Monoclinic Y2Fe3SiGe4 from first principles

The starting structure is that of Er2Co3Ge5 (C2/c), with Co replaced by Fe, Er replaced by Y, and the Ge on one of its sites replaced by Si.

VASP relaxed the atoms and the lattice in PBE, with PBE PAW potentials (Si, Fe_pv, Ge_d, Y_sv), a 520 eV cutoff, Gaussian smearing of 0.1 eV and 4×4×6 k-points along the computed cell's own vectors. The spins are collinear and spin–orbit coupling is left out, so no moment has an orbital part. An atom's moment is the part within a sphere round it, so the atoms' moments needn't add up to the cell's. In a test, a search of spin orders like the one below ended with antiparallel spins for three in four known antiferromagnets, and with parallel ones for seven in eight ferromagnets.

Computing times, on virtual CPUs of a shared Intel Xeon server
Method | k-points | Work | Runs | Total CPU time
PBE (VASP) | 4×4×6 | 1 cell of 20 atoms, relaxed | 5 | 15 h
A total includes any relaxation, mostly from another method's geometry, and further runs for band edges, spin states, other properties or references, whose cells and meshes can differ.

The PBE formation energy is against the pure elements, each relaxed by the same method, and has no fitted corrections. In a test on known compounds, such values lay typically 0.05 eV per atom from measured enthalpies, and over 0.18 in one case of ten. It doesn't show whether the crystal is stable against other compounds.

Net spin moment of the 20-atom cell: PBE gives 0.00 μB
Formation energy: PBE gives −0.516 eV/atom
Volume: PBE gives 16.07 Å³ per atom

In PBE the state given has no atom with a moment of 0.1 μB or more, and no gap or one of under 0.1 eV. Its spins started with sizes of 3 μB on Fe. The crystal was first relaxed from a start with parallel spins, and two other patterns of signs were then tried at that geometry. The first state is the one given. The nearest other had antiparallel spins that cancel, and lay within 1 meV per atom of Fe of it, above or below. So small a difference leaves the true order open. The relaxation kept the symmetry of the atoms and their starting spins. Any distortions of under 0.02 Å were then averaged out.

The crystal is monoclinic (C2/c). Its 20-atom cell in fractional coordinates:
a, b, c = 8.068, 8.068, 5.676 Å; α, β, γ = 109.31°, 109.31°, 94.65°
Si 0.7909 0.2091 0.25
Si 0.2091 0.7909 0.75
Fe 0.9918 0.0082 0.25
Fe 0.0082 0.9918 0.75
Fe 0.446 0.74 0.6261
Fe 0.74 0.446 0.1261
Fe 0.554 0.26 0.3739
Fe 0.26 0.554 0.8739
Ge 0.0827 0.2631 0.6755
Ge 0.7369 0.9173 0.8245
Ge 0.9173 0.7369 0.3245
Ge 0.2631 0.0827 0.1755
Ge 0.4916 0.5084 0.25
Ge 0.5084 0.4916 0.75
Ge 0.2248 0.7752 0.25
Ge 0.7752 0.2248 0.75
Y 0.1254 0.4062 0.2634
Y 0.4062 0.1254 0.7634
Y 0.8746 0.5938 0.7366
Y 0.5938 0.8746 0.2366

Spin moments in μB, in the same order of atoms:
PBE: 0.00 0.00 0.00 0.00 0.00 0.00 0.00 0.00 0.00 0.00 0.00 0.00 0.00 0.00 0.00 0.00 0.00 0.00 0.00 0.00